Magnetic moments of CuV4O11 (Cm)

The starting structure is Materials Project mp-1207908.

VASP relaxed the atoms and the lattice in PBE+U, with PBE PAW potentials (O, V_pv, Cu), a 520 eV cutoff, Gaussian smearing of 0.05 eV, U = 3.25 eV on V d and 6×3×6 k-points along the computed cell's own vectors. r2SCAN was run once at that geometry, with no U, from the same starting spins. The spins are collinear and spin–orbit coupling is left out, so no moment has an orbital part. An atom's moment is the part within a sphere round it, so the atoms' moments needn't add up to the cell's.

Computing times, on virtual CPUs of a shared server
Method | k-points | Work | Runs | Total CPU time
PBE+U (VASP) | 6×3×6 | 1 cell of 16 atoms, relaxed | 5 | 84 min
r2SCAN (VASP) | 6×3×6 | 1 cell of 16 atoms, fixed geometry | 1 | 43 min
A total includes any relaxation, mostly from another method's geometry, and further runs for band edges, spin states, other properties or references, whose cells and meshes can differ.

A machine-learned potential finds that the relaxed structure, once disturbed, distorts and gains about 13 meV per atom or more. The PBE+U formation energy is against the pure elements, each relaxed by the same method but with no U on V. It includes the fitted corrections of Wang et al. (2021) that the Materials Project uses: −0.687 eV for each O and −1.700 eV for each V. In a test on known compounds, such values lay typically 0.05 eV per atom from measured enthalpies, and over 0.18 in one case of ten. It doesn't show whether the crystal is stable against other compounds.

Net spin moment of the 16-atom cell: PBE+U gives 1.00 μB, r2SCAN gives 0.99 μB
Formation energy: PBE+U gives −2.093 eV/atom
Volume: PBE+U gives 12.32 Å³ per atom

In PBE+U the state given has parallel spins, and a gap at the computed k-points. Its spins started with sizes of 3 μB on V and 1 μB on Cu. The crystal was relaxed from a start with parallel spins. No other order was tried, so the true one is left open. The relaxation kept the symmetry of the atoms and their starting spins. Any distortions of under 0.02 Å were then averaged out.

The crystal is monoclinic, Cm (No. 8), with a = 15.263 Å, b = 3.616 Å, c = 7.374 Å, β = 104.3°. These and the sites are of the conventional cell, and the computed one has 16 atoms.

Element | Site | Position | Spin moment in PBE+U (μB) | Spin moment in r2SCAN (μB)
O | 2a | 0.5087, 0, 0.6618 | 0.09 | 0.08
O | 2a | 0.4204, 0, 0.3047 | 0.04 | 0.04
O | 2a | 0.0525, 0, 0.3885 | 0.00 | 0.00
O | 2a | 0.1736, 0, 0.0173 | 0.00 | 0.00
O | 2a | 0.6714, 0, 0.5813 | 0.01 | 0.00
O | 2a | 0.5998, 0, 0.2109 | 0.01 | 0.00
O | 2a | 0.2481, 0, 0.3895 | 0.03 | 0.02
O | 2a | 0.8550, 0, 0.6415 | 0.08 | 0.08
O | 2a | 0.7923, 0, 0.2053 | 0.00 | 0.00
O | 2a | 0.9903, 0, 0.9707 | 0.03 | 0.03
O | 2a | 0.3351, 0, 0.9408 | 0.05 | 0.05
V | 2a | 0.0857, 0, 0.1375 | 0.00 | 0.00
V | 2a | 0.5279, 0, 0.4450 | −0.01 | −0.01
V | 2a | 0.7551, 0, 0.4708 | 0.01 | 0.00
V | 2a | 0.2962, 0, 0.1335 | 0.01 | 0.01
Cu | 2a | 0.4148, 0, 0.7826 | 0.58 | 0.66